Relaxed structures: CaMgCd2Cl8

Shear strain was applied to CaMgCd2Cl8 between [010] and [100]. The strain is the decrease of the right angle between them, in hundredths of a radian. Indices refer to the conventional cell of the ordered crystal (P2/m). Only the atoms relaxed in the strained cells.

CaMgCd2Cl8 (P2/m), relaxed in PBE+D3(BJ) (VASP):
{"group": "P2/m", "cell": {"a": 6.649, "b": 3.847, "c": 11.878, "beta": 100.81}, "sites": [["Ca", "1e", 0.5, 0.5, 0], ["Cd", "1a", 0, 0, 0], ["Cd", "1f", 0, 0.5, 0.5], ["Cl", "2m", 0.1424, 0, 0.3823], ["Cl", "2m", 0.3701, 0, 0.1286], ["Cl", "2n", 0.1148, 0.5, 0.8717], ["Cl", "2n", 0.3861, 0.5, 0.6162], ["Mg", "1g", 0.5, 0, 0.5]]}

CaMgCd2Cl8 (P2/m), +1.12% shear strain between [010] and [100], relaxed in PBE+D3(BJ) (VASP):
{"group": "P-1", "cell": {"a": 3.847, "b": 6.649, "c": 11.879, "alpha": 79.18, "beta": 89.88, "gamma": 89.36}, "sites": [["Ca", "1e", 0.5, 0.5, 0], ["Cd", "1a", 0, 0, 0], ["Cd", "1f", 0.5, 0, 0.5], ["Cl", "2i", 0.0003, 0.1424, 0.6177], ["Cl", "2i", 0.002, 0.3701, 0.8714], ["Cl", "2i", 0.4984, 0.1148, 0.1283], ["Cl", "2i", 0.4994, 0.6139, 0.6162], ["Mg", "1g", 0, 0.5, 0.5]]}

CaMgCd2Cl8 (P2/m), +2.25% shear strain between [010] and [100], relaxed in PBE+D3(BJ) (VASP):
{"group": "P-1", "cell": {"a": 3.847, "b": 6.649, "c": 11.879, "alpha": 79.18, "beta": 89.76, "gamma": 88.71}, "sites": [["Ca", "1e", 0.5, 0.5, 0], ["Cd", "1a", 0, 0, 0], ["Cd", "1f", 0.5, 0, 0.5], ["Cl", "2i", 0.0007, 0.1425, 0.6178], ["Cl", "2i", 0.0042, 0.3701, 0.8714], ["Cl", "2i", 0.4968, 0.1148, 0.1283], ["Cl", "2i", 0.4988, 0.614, 0.6162], ["Mg", "1g", 0, 0.5, 0.5]]}

CaMgCd2Cl8 (P2/m), +3.38% shear strain between [010] and [100], relaxed in PBE+D3(BJ) (VASP):
{"group": "P-1", "cell": {"a": 3.847, "b": 6.65, "c": 11.879, "alpha": 79.18, "beta": 89.64, "gamma": 88.06}, "sites": [["Ca", "1e", 0.5, 0.5, 0], ["Cd", "1a", 0, 0, 0], ["Cd", "1f", 0.5, 0, 0.5], ["Cl", "2i", 0.001, 0.1425, 0.6178], ["Cl", "2i", 0.0063, 0.3701, 0.8714], ["Cl", "2i", 0.4952, 0.1149, 0.1283], ["Cl", "2i", 0.4982, 0.614, 0.6163], ["Mg", "1g", 0, 0.5, 0.5]]}
